Hexagonal Ti4AuAsN2 from first principles

The starting structure is a calculated one from the Open Quantum Materials Database.

How was it computed?
Structure relaxed by r2SCAN in our DFT code. Relaxed separately: PBEsol (our DFT code).

Computing times, on virtual CPUs of a shared AMD EPYC server
Method | k-points | One run
r2SCAN (our DFT code) | 14×14×3 | 49 s on 1 CPU
PBEsol (our DFT code) | 14×14×3 | 36 s on 1 CPU
OFR2 (VASP) | 14×14×3 | not given
r2SCAN+rVV10 (VASP) | 14×14×3 | not given
HSE06 (our DFT code) | 11×11×3 | 39 s on 6 CPUs
One run is the wall time to compute the 8-atom cell from scratch, at fixed geometry with those k-points, plus any analysis of its bands, orbitals and charges, which differs between methods.

The resistivity is only the part that phonons cause in a perfect, ordered crystal, by the Boltzmann equation with harmonic phonons and no thermal expansion. In tests, half of 74 compounds measured 1.1 to 2 times r2SCAN's value, or 1.2 to 2.1 times PBEsol's, in part from their defects. A quarter measured more, carbides often several times as much, and a few about a third less than was computed. Spin-orbit coupling is left out, and can matter with Au: in tests with Ta, W, Re, Ir and Pt, leaving it out put the resistivity 4 to 36% low. The mean over directions is the inverse of the mean conductivity, and is near a polycrystal's value.

Where are the atoms?
{"space_group": "P-6m2 (No. 187)", "abc_angstrom": [3.104, 3.104, 12.547], "angles": [90, 90, 120], "sites": [["N", "2h", 0.3333, 0.6667, 0.2614], ["Ti", "2i", 0.6667, 0.3333, 0.3525], ["Ti", "2g", 0, 0, 0.1756], ["As", "1b", 0, 0, 0.5], ["Au", "1e", 0.6667, 0.3333, 0]]}

What is known of its stability?
At 0 K, r2SCAN finds no imaginary vibration in a supercell of 400 atoms.

What does the calculation predict?
Property | Method and value
Formation energy (eV/atom) | r2SCAN gives −1.319, PBEsol gives −1.326
Volume per atom (Å³) | r2SCAN gives 13.09, PBEsol gives 12.78
Resistivity from phonons at 300 K (mean over directions), in μΩ cm | r2SCAN gives 35.3, PBEsol gives 38.7
Bulk modulus (GPa) | PBEsol gives 193

It has no band gap in r2SCAN, and the states at the Fermi level are mainly Ti d. It has none in HSE06 either.